BaScMn4O7 (C2)

The starting structure is that of BaYFe4O7 (I-4), with Fe replaced by Mn, and Y replaced by Sc.

VASP relaxed the atoms and the lattice in PBE+U, with PBE PAW potentials (O, Sc_sv, Mn_pv, Ba_sv_GW), a 520 eV cutoff, Gaussian smearing of 0.05 eV, U = 3.9 eV on Mn d and 4×4×3 k-points along the computed cell's own vectors. r2SCAN was run once at that geometry, with no U, from the same starting spins. The spins are collinear and spin–orbit coupling is left out, so no moment has an orbital part. An atom's moment is the part within a sphere round it, so the atoms' moments needn't add up to the cell's. In a test, such moments on V to Ni lay typically 0.2 to 0.4 μB from measured ordered moments. In a test, a search of spin orders like the one below ended with antiparallel spins for three in four known antiferromagnets, and with parallel ones for seven in eight ferromagnets.

Computing times, on virtual CPUs of a shared Intel Xeon server
Method | k-points | Work | Runs | Total CPU time
PBE+U (VASP) | 4×4×3 | 1 cell of 26 atoms, relaxed | 12 | 9.1 h
r2SCAN (VASP) | 4×4×3 | 1 cell of 26 atoms, fixed geometry | 1 | 1.9 h
A total includes any relaxation, mostly from another method's geometry, and further runs for band edges, spin states, other properties or references, whose cells and meshes can differ.

The PBE+U formation energy is against the pure elements, each relaxed by the same method but with no U on Mn. It includes the fitted corrections of Wang et al. (2021) that the Materials Project uses: −0.687 eV for each O and −1.668 eV for each Mn. In a test on known compounds, such values lay typically 0.05 eV per atom from measured enthalpies, and over 0.18 in one case of ten. It doesn't show whether the crystal is stable against other compounds.

The crystal is monoclinic (C2). Its 26-atom cell in POSCAR format:
BaScMn4O7
1.0
-3.139 3.149 4.5992
3.139 -3.149 4.5992
6.2577 6.2776 0
O Sc Mn Ba
14 2 8 2
Direct
0.7872 0.2579 0.0507
0.7579 0.2872 0.4493
0.434 0.5199 0.2615
0.0199 0.934 0.2385
0.7633 0.7633 0
0.2446 0.2446 0
0.5054 0.0054 0.25
0.2872 0.7579 0.5507
0.2579 0.7872 0.9493
0.934 0.0199 0.7615
0.5199 0.434 0.7385
0.2633 0.2633 0.5
0.7446 0.7446 0.5
0.0054 0.5054 0.75
0.99 0.99 0
0.49 0.49 0.5
0.7654 0.9977 0.372
0.4977 0.2654 0.128
0.2517 0.9837 0.3869
0.4837 0.7517 0.1131
0.2654 0.4977 0.872
0.9977 0.7654 0.628
0.7517 0.4837 0.8869
0.9837 0.2517 0.6131
0.9991 0.4991 0.25
0.4991 0.9991 0.75

Spin moments in μB, in the same order of atoms:
PBE+U: 0.02 −0.02 −0.02 0.02 0.06 0.05 0.00 −0.02 0.02 0.02 −0.02 −0.06 −0.05 0.00 0.01 −0.01 4.19 −4.19 −4.44 4.44 −4.19 4.19 4.44 −4.44 0.00 0.00
r2SCAN: 0.00 0.00 −0.02 0.02 0.10 −0.03 0.00 0.00 0.00 0.02 −0.02 −0.10 0.03 0.00 0.01 −0.01 3.98 −3.98 −4.26 4.26 −3.98 3.98 4.26 −4.26 0.00 0.00

Net spin moment of the 26-atom cell: PBE+U gives 0.00 μB, r2SCAN gives 0.00 μB
Formation energy: PBE+U gives −2.468 eV/atom
Volume: PBE+U gives 13.94 Å³ per atom

In PBE+U the state given has antiparallel spins that cancel, and a gap at the computed k-points. Its spins started with sizes of 5 μB on Mn. The cell was doubled to hold this order. The crystal was first relaxed from a start with parallel spins, and two other patterns of signs were then tried at that geometry. The lower lay 51 meV per atom of Mn below the first state, so it was relaxed in its turn and is the one given. The first had parallel spins, with a net moment of 38.00 μB for this cell. An order that wasn't tried may lie lower. The relaxation kept the symmetry of the atoms and their starting spins. Any distortions of under 0.02 Å were then averaged out. The crystal started in the space group I-4 and ended in C2. That change may belong to this one state at 0 K, and need not be seen in a sample.